Relaxed structures: SbGaSe2Te

Sheets with different numbers of (100) layers were taken from layered SbGaSe2Te, stacked as in the bulk. Indices refer to the conventional cell of the ordered crystal (C2/m). Each sheet stands free in vacuum, and its atoms and in-plane lattice relaxed.

SbGaSe2Te (C2/m), relaxed in PBE+D3(BJ) (GPAW):
{"group": "C2/m", "cell": {"a": 18.872, "b": 3.919, "c": 6.907, "beta": 96.36}, "sites": [["Ga", "4i", 0.103, 0.5, 0.2006], ["Sb", "4i", 0.1073, 0, 0.7025], ["Se", "4i", 0.1755, 0, 0.3679], ["Se", "4i", 0.1837, 0.5, 0.9163], ["Te", "2a", 0, 0, 0], ["Te", "2d", 0, 0.5, 0.5]]}

SbGaSe2Te (C2/m), relaxed in r2SCAN+D3(BJ) (VASP):
{"group": "C2/m", "cell": {"a": 19.362, "b": 3.924, "c": 6.935, "beta": 96.27}, "sites": [["Ga", "4i", 0.1017, 0.5, 0.2038], ["Sb", "4i", 0.1046, 0, 0.7051], ["Se", "4i", 0.1701, 0, 0.3666], ["Se", "4i", 0.1774, 0.5, 0.92], ["Te", "2a", 0, 0, 0], ["Te", "2d", 0, 0.5, 0.5]]}

A sheet of SbGaSe2Te (C2/m), 1 layer, unstable to distortion according to a learned potential, relaxed in PBE+D3(BJ) (GPAW):
10
Lattice="3.8806 0 0 0 6.8859 0 0 0 19.9008" pbc="T T F"
Se 1.94 5.943 6.472
Se 0 2.139 6.642
Sb 0 4.61 7.895
Ga 1.94 1.168 8.022
Te 0 0 9.95
Te 1.94 3.443 9.95
Ga 1.94 5.718 11.878
Sb 0 2.275 12.005
Se 0 4.747 13.258
Se 1.94 0.943 13.428

A sheet of SbGaSe2Te (C2/m), 2 layers, relaxed in PBE+D3(BJ) (GPAW):
20
Lattice="3.9201 0 0 0 6.5983 0 0 0 29.2878" pbc="T T F"
Se 0 2.505 5.535
Se 1.96 5.74 5.63
Ga 1.96 1.357 6.85
Sb 0 4.691 7.22
Te 0 0.812 8.754
Te 1.96 4.306 9.856
Sb 0 2.459 11.362
Ga 1.96 5.514 12.213
Se 1.96 1.205 12.963
Se 0 4.451 13.33
Se 1.96 3.145 15.957
Se 0 6.391 16.325
Ga 0 2.082 17.075
Sb 1.96 5.137 17.926
Te 0 3.289 19.432
Te 1.96 0.186 20.534
Sb 1.96 2.905 22.068
Ga 0 6.239 22.437
Se 0 1.855 23.658
Se 1.96 5.091 23.753

A sheet of SbGaSe2Te (C2/m), 2 layers, relaxed in r2SCAN+D3(BJ) (VASP):
20
Lattice="3.9159 0 0 0 6.5921 0 0 0 29.2878" pbc="T T F"
Se 0 2.537 5.351
Se 1.958 5.765 5.487
Ga 1.958 1.395 6.657
Sb 0 4.72 7.055
Te 0 0.869 8.549
Te 1.958 4.313 9.805
Sb 0 2.441 11.268
Ga 1.958 5.476 12.161
Se 1.958 1.157 12.854
Se 0 4.414 13.235
Se 1.958 3.175 16.053
Se 0 6.432 16.434
Ga 0 2.113 17.127
Sb 1.958 5.148 18.02
Te 0 3.275 19.483
Te 1.958 0.128 20.739
Sb 1.958 2.869 22.233
Ga 0 6.194 22.631
Se 0 1.824 23.801
Se 1.958 5.052 23.937
